Relaxed structures: Pb6SSe5

The amount of P in Pb6SSe5 was varied, by putting it in place of one Se atom (site 3 of 3) in cells of 24 and 12 atoms. In each cell the atoms and the lattice relaxed.

Pb6SSe5 (C2/m), relaxed in PBE (VASP):
{"group": "C2/m", "cell": {"a": 22.717, "b": 4.372, "c": 7.574, "beta": 109.47}, "sites": [["Pb", "4i", 0.0803, 0.5, 0.4194], ["Pb", "4i", 0.0822, 0, 0.9094], ["Pb", "4i", 0.249, 0.5, 0.2522], ["S", "2c", 0, 0, 0.5], ["Se", "2b", 0, 0.5, 0], ["Se", "4i", 0.1643, 0, 0.3319], ["Se", "4i", 0.167, 0.5, 0.8328]]}

Pb6SSe5 (C2/m), relaxed in LDA (CP2K):
{"group": "C2/m", "cell": {"a": 21.936, "b": 4.223, "c": 7.315, "beta": 109.47}, "sites": [["Pb", "4i", 0.0802, 0.5, 0.4194], ["Pb", "4i", 0.0822, 0, 0.9097], ["Pb", "4i", 0.249, 0.5, 0.2522], ["S", "2c", 0, 0, 0.5], ["Se", "2b", 0, 0.5, 0], ["Se", "4i", 0.1642, 0, 0.3317], ["Se", "4i", 0.1672, 0.5, 0.833]]}

P substituting for Se (site 3 of 3) in Pb6SSe5 (C2/m), 10% P, relaxed in PBE (VASP):
24
Lattice="0.0108 8.6815 -0.0222 2.505 4.362 -7.079 -11.3333 2.1563 -0.0366" pbc="T T T"
Se -8.816 8.688 -7.115
Se -1.215 8.696 -7.071
Se -8.805 13.031 -7.13
Se -1.211 13.035 -7.094
Pb -3.768 13.025 -5.369
Pb -0.006 6.568 -5.307
Pb -3.92 8.692 -5.294
Pb 0.049 10.835 -5.321
Pb -7.562 6.594 -5.236
Pb -7.533 10.774 -5.248
Se -6.29 4.34 -3.556
S -10.037 6.505 -3.568
Se -2.52 6.519 -3.565
P -6.299 8.683 -3.564
S -10.059 10.841 -3.592
Se -2.511 10.854 -3.579
Pb -8.889 4.356 -1.894
Pb -5.102 6.609 -1.858
Pb -8.779 8.666 -1.94
Pb -5.086 10.763 -1.862
Pb -1.255 4.368 -1.767
Pb -1.176 8.657 -1.8
Se -7.586 6.499 -0.057
Se -7.582 2.157 -0.044

P substituting for Se (site 3 of 3) in Pb6SSe5 (C2/m), 10% P, relaxed in LDA (CP2K):
24
Lattice="0.015 8.3817 -0.0236 2.4215 4.2145 -6.8291 -10.9556 2.0758 -0.0401" pbc="T T T"
Se -8.523 8.386 -6.871
Se -8.5 12.579 -6.881
Se -1.186 8.398 -6.829
Se -1.166 12.587 -6.846
Pb -3.642 12.574 -5.184
Pb 0.001 6.335 -5.115
Pb -7.306 6.361 -5.059
Pb -3.778 8.392 -5.113
Pb -7.28 10.4 -5.07
Pb 0.053 10.462 -5.133
S -9.718 6.28 -3.455
S -9.723 10.464 -3.473
Se -2.423 10.481 -3.455
Se -6.081 4.189 -3.434
Se -2.436 6.293 -3.444
P -6.084 8.381 -3.442
Pb -8.482 8.364 -1.875
Pb -8.588 4.196 -1.826
Pb -4.922 6.369 -1.788
Pb -4.905 10.392 -1.797
Pb -1.207 4.217 -1.708
Pb -1.137 8.357 -1.739
Se -7.335 6.271 -0.062
Se -7.337 2.082 -0.049

P substituting for Se (site 3 of 3) in Pb6SSe5 (C2/m), 20% P, relaxed in PBE (VASP):
12
Lattice="0 4.2925 0 -2.48 0 7.1013 11.2454 -2.1463 0.0301" pbc="T T T"
Se 0.019 2.146 0.006
Se 7.551 2.146 0.038
Pb 8.764 0 1.782
Pb 4.908 2.146 1.825
Pb 1.315 0 1.975
S -1.197 0 3.562
Se 6.248 0 3.568
P 2.516 2.146 3.569
Pb 3.64 0 5.202
Pb 0.028 2.146 5.2
Pb 7.564 2.146 5.387
Se 1.233 0 7.096

P substituting for Se (site 3 of 3) in Pb6SSe5 (C2/m), 20% P, relaxed in LDA (CP2K):
12
Lattice="0 4.1397 0 -2.397 0 6.8593 10.8643 -2.0699 0.0274" pbc="T T T"
Se 0.026 2.07 0.01
Se 7.284 2.07 0.031
Pb 8.472 0 1.722
Pb 4.739 2.07 1.77
Pb 1.269 0 1.895
S -1.172 0 3.433
Se 6.04 0 3.446
P 2.429 2.07 3.447
Pb 3.526 0 5.036
Pb 0.034 2.07 5.02
Pb 7.307 2.07 5.203
Se 1.185 0 6.85
